Tetragonal Ba5Sr4 from first principles

The starting structure is a calculated one from the Alexandria database (agm003268316).

We optimised the atoms and lattice with plane-wave r2SCAN in our DFT code, keeping the symmetry. We then ran the hybrid HSE06 (our DFT code) on the result. For comparison we relaxed it with PBEsol (our DFT code) and the machine-learned potential PET-MAD-S 1.6.

Computing times, on virtual CPUs of a shared Intel Xeon server
Method | k-points | One run
r2SCAN (our DFT code) | 7×7×7 | 2.1 min on 4 CPUs
r2SCAN (VASP) | 7×7×7 | not given
PBEsol (our DFT code) | 7×7×7 | 2 min on 1 CPU
r2SCAN+SOC (our DFT code) | 7×7×7 | 3.7 min on 4 CPUs
HSE06 (our DFT code) | 7×7×7 | 2.2 min on 16 CPUs
HISS (our DFT code) | 7×7×7 | 2 min on 16 CPUs
PET-MAD-S 1.6 | n/a | under 1 s on 1 CPU
One run is the wall time to compute the 9-atom cell from scratch, at fixed geometry with those k-points, plus any analysis of its bands, orbitals and charges, which differs between methods.

HSE06 tends to make a metal's bands too wide and its moments too large, so a GGA is often nearer to measurement. The density of states is a broadened average over interpolated bands, and can be 20% or more from the value at the Fermi level itself.

The crystal is tetragonal (I4/mmm). Its primitive cell in POSCAR format:
Ba5Sr4
1.0
0 0 -5.0163
7.3842 -7.3842 -2.5081
-7.3842 -7.3842 2.5081
Sr Ba
4 5
Direct
0.6632 0.3368 0.6632
0.3368 0.6632 0.3368
0 0.6632 0.6632
0 0.3368 0.3368
0 0 0
0.6663 0 0.3326
0.3337 0 0.6674
0.3337 0.3326 0
0.6663 0.6674 0

Formation energy (eV/atom): r2SCAN gives 0.005, PBEsol gives 0.000, PET-MAD-S 1.6 gives 0.004
Volume per atom (Å³): r2SCAN gives 60.78, PBEsol gives 55.00, PET-MAD-S 1.6 gives 59.44
Bulk modulus (GPa): PBEsol gives 11, PET-MAD-S 1.6 gives 9
Density of states at E_F (states/eV per atom): r2SCAN gives 1.30, HSE06 gives 1.13, PBEsol gives 1.18
Shear modulus (GPa): PBEsol gives 6, PET-MAD-S 1.6 gives 5
Highest phonon at Γ (cm⁻¹): PBEsol gives 88, PET-MAD-S 1.6 gives 88

It has no band gap in r2SCAN, and the states at the Fermi level are mainly Ba d and Sr d. It has none in HSE06 or HISS either. Local-orbital vdW-DF-cx in the program SIESTA disagrees on the density of states at E_F, giving 0.79 states/eV per atom.

At 0 K, PBEsol finds no imaginary vibration at the zone centre.